Orthorhombic Ga3Al3P4Sb2 from first principles

The starting structure is that of GaP (F-43m), with 1/2 of the Ga replaced by Al and 1/3 of the P replaced by Sb in one ordered arrangement.

Method
The geometry is from PBEsol (VASP, 500 eV cutoff) under symmetry constraints. Values from the machine-learned potential PET-MAD-S 1.6 follow a separate relaxation.

Computing times, on virtual CPUs of a shared server
Method | k-points | One run
PBEsol (VASP) | 7×2×5 | 5.4 min on 1 CPU
r2SCAN (VASP) | 7×2×5 | 11 min on 1 CPU
PET-MAD-S 1.6 | n/a | under 1 s on 1 CPU
One run is the wall time to compute the 12-atom cell from scratch, at fixed geometry with those k-points, plus any analysis of its bands, orbitals and charges, which differs between methods.

The formation energy's elemental references include orthorhombic P. The hardness isn't simulated, but is estimated as 0.151 times the shear modulus, by Teter's empirical rule. In tests on known covalent crystals, that was typically within 20% of the measured hardness, and at times 50% off. It leaves out the hardening of real samples by alloying, dopants and other defects.

Structure
The crystal is orthorhombic (Pmm2). Its primitive cell in POSCAR format:
Ga3Al3P4Sb2
1.0
4.0112 0 0
0 12.0468 0
0 0 5.6689
Al P Ga Sb
3 4 3 2
Direct
0.5 0.6812 0.5187
0 0.5 0.9609
0.5 0.3188 0.5187
0.5 0.1684 0.2494
0.5 0.8316 0.2494
0 0.6707 0.7495
0 0.3293 0.7495
0 0.1787 0.0179
0.5 0 0.4629
0 0.8213 0.0179
0 0 0.7511
0.5 0.5 0.2543

Properties
Method | Formation energy (eV/atom) | Bulk modulus (GPa) | Vickers hardness estimate (GPa) | Shear modulus (GPa)
PBEsol | −0.322 | 72 | 6.2 | 41
PET-MAD-S 1.6 | −0.451 | 67 | 6.0 | 40

Stability
At 0 K, PBEsol finds no imaginary vibration at the zone centre.